Relaxed structures: V5Mo7

Films of V5Mo7 with (100) faces were cut to different thicknesses. Each has the bulk's composition, and bare surfaces. Indices refer to the conventional cell of the ordered crystal (C2/m). On the cubic axes of the simpler crystal in which V and Mo aren't told apart, (100) is of the type {110}. The in-plane lattice was held at the bulk's, and all atoms relaxed.

V5Mo7 (C2/m), relaxed in PBEsol:
{"group": "C2/m", "cell": {"a": 12.915, "b": 3.057, "c": 8.671, "beta": 90.03}, "sites": [["Mo", "2c", 0, 0, 0.5], ["Mo", "4i", 0.0017, 0.5, 0.7501], ["Mo", "4i", 0.1659, 0.5, 0.9994], ["Mo", "4i", 0.1684, 0, 0.253], ["V", "2a", 0, 0, 0], ["V", "4i", 0.1667, 0, 0.7473], ["V", "4i", 0.1683, 0.5, 0.5005]]}

The (100) surface of V5Mo7 (C2/m), 6.5 Å film, relaxed in r2SCAN:
12
Lattice="3.0787 0 0 0 8.7409 0 0 0 17.3499" pbc="T T F"
Mo 1.539 6.582 6.526
Mo 0 8.739 6.498
V 1.539 2.118 6.593
V 0 4.384 6.626
Mo 0 2.126 8.665
Mo 1.539 4.367 8.675
Mo 0 6.607 8.685
V 1.539 8.737 8.675
V 0 4.349 10.724
Mo 1.539 2.151 10.824
V 1.539 6.616 10.756
Mo 0 8.735 10.852

The (100) surface of V5Mo7 (C2/m), 6.5 Å film, relaxed in PBEsol:
12
Lattice="3.0572 0 0 0 8.6703 0 0 0 17.3499" pbc="T T F"
Mo 0 0.007 6.509
Mo 1.529 6.529 6.546
V 1.529 2.101 6.608
V 0 4.345 6.64
Mo 0 2.109 8.665
Mo 1.529 4.331 8.675
Mo 0 6.554 8.685
V 1.529 8.667 8.675
V 0 4.318 10.71
V 1.529 6.562 10.742
Mo 1.529 2.134 10.804
Mo 0 8.656 10.841

The (100) surface of V5Mo7 (C2/m), 12.9 Å film, relaxed in r2SCAN:
24
Lattice="3.0787 0 0 0 8.7409 0 0 0 23.8069" pbc="T T F"
Mo 1.539 6.574 6.501
Mo 0 8.713 6.511
V 1.539 2.121 6.603
V 0 4.398 6.609
Mo 0 2.149 8.623
Mo 1.539 4.379 8.646
Mo 0 6.574 8.67
V 1.539 8.711 8.653
Mo 1.539 2.204 10.841
V 0 4.364 10.843
V 1.539 6.528 10.834
Mo 0 8.731 10.821
V 0 2.202 12.973
V 1.539 4.365 12.964
Mo 0 6.525 12.966
Mo 1.539 8.74 12.986
Mo 1.539 2.155 15.137
V 0 0.018 15.154
Mo 0 4.35 15.161
Mo 1.539 6.581 15.184
V 1.539 4.331 17.198
V 0 6.608 17.204
Mo 1.539 0.016 17.296
Mo 0 2.155 17.306

The (100) surface of V5Mo7 (C2/m), 12.9 Å film, relaxed in PBEsol:
24
Lattice="3.0572 0 0 0 8.6703 0 0 0 23.8069" pbc="T T F"
Mo 1.529 6.513 6.536
Mo 0 8.655 6.545
V 1.529 2.115 6.627
V 0 4.356 6.634
Mo 0 2.134 8.645
Mo 1.529 4.342 8.67
Mo 0 6.522 8.687
V 1.529 8.646 8.667
Mo 1.529 2.188 10.849
V 1.529 6.475 10.839
Mo 0 8.656 10.824
V 0 4.335 10.85
Mo 1.529 0.003 12.983
V 0 2.184 12.968
V 1.529 4.324 12.957
Mo 0 6.471 12.958
V 0 0.013 15.14
Mo 1.529 2.137 15.12
Mo 0 4.317 15.137
Mo 1.529 6.525 15.162
V 1.529 4.302 17.173
V 0 6.544 17.18
Mo 1.529 0.004 17.262
Mo 0 2.146 17.271

The (100) surface of V5Mo7 (C2/m), 19.4 Å film, relaxed in r2SCAN:
36
Lattice="3.0787 0 0 0 8.7409 0 0 0 30.264" pbc="T T F"
Mo 1.539 6.583 6.481
Mo 0 8.719 6.488
V 1.539 2.12 6.58
V 0 4.397 6.587
Mo 0 2.149 8.604
Mo 1.539 4.379 8.622
Mo 0 6.578 8.648
V 1.539 8.715 8.636
Mo 1.539 2.205 10.817
V 0 4.367 10.812
V 1.539 6.53 10.806
Mo 0 8.73 10.8
V 1.539 4.363 12.938
Mo 0 6.525 12.943
V 0 2.202 12.96
Mo 1.539 8.738 12.976
Mo 1.539 2.184 15.108
Mo 0 4.363 15.132
V 0 8.733 15.132
Mo 1.539 6.541 15.156
Mo 0 2.201 17.321
V 1.539 4.363 17.326
V 0 6.524 17.304
Mo 1.539 8.728 17.288
Mo 1.539 6.521 19.447
V 1.539 2.195 19.458
V 0 4.359 19.452
Mo 0 8.736 19.464
V 1.539 0.01 21.628
Mo 0 2.147 21.616
Mo 1.539 4.346 21.642
Mo 0 6.577 21.66
V 0 4.328 23.677
V 1.539 6.605 23.684
Mo 0 0.007 23.776
Mo 1.539 2.143 23.783

The (100) surface of V5Mo7 (C2/m), 19.4 Å film, relaxed in PBEsol:
36
Lattice="3.0572 0 0 0 8.6703 0 0 0 30.264" pbc="T T F"
Mo 1.529 6.519 6.533
Mo 0 8.656 6.542
V 1.529 2.114 6.624
V 0 4.356 6.631
Mo 0 2.133 8.645
Mo 1.529 4.342 8.665
Mo 0 6.524 8.685
V 1.529 8.649 8.668
Mo 1.529 2.188 10.843
V 0 4.337 10.838
V 1.529 6.477 10.829
Mo 0 8.655 10.822
V 1.529 4.324 12.949
Mo 1.529 0.001 12.988
V 0 2.186 12.971
Mo 0 6.469 12.955
Mo 1.529 2.163 15.108
Mo 0 4.328 15.132
V 0 8.663 15.132
Mo 1.529 6.492 15.156
Mo 0 2.186 17.309
V 1.529 4.331 17.315
V 0 6.469 17.293
Mo 1.529 8.654 17.276
Mo 0 0 19.442
V 1.529 2.178 19.435
V 0 4.318 19.426
Mo 1.529 6.467 19.421
V 1.529 0.006 21.596
Mo 0 2.131 21.579
Mo 1.529 4.313 21.599
Mo 0 6.522 21.619
V 0 4.3 23.633
V 1.529 6.541 23.64
Mo 1.529 2.136 23.731
Mo 0 8.669 23.722
